Crystal record: YAu2Zn5 (Immm)

The starting structure is a calculated one from the Alexandria database (agm003475476).

Method
VASP relaxed the cell in r2SCAN, with PBE PAW potentials (Zn, Y_sv, Au), a 450 eV cutoff, Gaussian smearing of 0.1 eV. A copy was also relaxed with PBEsol (VASP) and the machine-learned potential PET-OMAD-S.

Computing times, on virtual CPUs of a shared Intel Xeon server
Method | k-points | One run
r2SCAN (VASP) | 11×11×11 | not given
r2SCAN (GPAW) | 11×11×11 | 17 min on 8 CPUs
PBEsol (VASP) | 11×11×11 | not given
r2SCAN-L (VASP) | 11×11×11 | not given
PET-OMAD-S | n/a | under 1 s on 1 CPU
One run is the wall time to compute the 8-atom cell from scratch, at fixed geometry with those k-points, plus any analysis of its bands, orbitals and charges, which differs between methods.

The density of states is a broadened average over interpolated bands, and can be 20% or more from the value at the Fermi level itself.

Properties
Formation energy (eV/atom): r2SCAN gives −0.394, PBEsol gives −0.357, PET-OMAD-S gives −0.364
Volume per atom (Å³): r2SCAN gives 17.63, PBEsol gives 17.25, PET-OMAD-S gives 17.22
Bulk modulus (GPa): PET-OMAD-S gives 96
Density of states at E_F (states/eV per atom): r2SCAN gives 0.34, PBEsol gives 0.35

It has no band gap in r2SCAN.

Stability
At 0 K, PET-OMAD-S finds a vibration that is very soft or unstable.

Structure
The crystal is orthorhombic (Immm). Its primitive cell in JSON:
{"lattice_angstrom": [[-3.7223, 0.0, 0.0], [1.8612, -3.7368, 5.0706], [-1.8612, 3.7368, 5.0706]], "species": ["Zn", "Zn", "Zn", "Zn", "Zn", "Y", "Au", "Au"], "fractional": [[0.5, 0.5, 0.5], [0.1902, 0.5599, 0.1795], [0.8098, 0.4401, 0.8205], [0.8098, 0.1795, 0.5599], [0.1902, 0.8205, 0.4401], [0.0, 0.0, 0.0], [0.5, 0.2394, 0.2394], [0.5, 0.7606, 0.7606]]}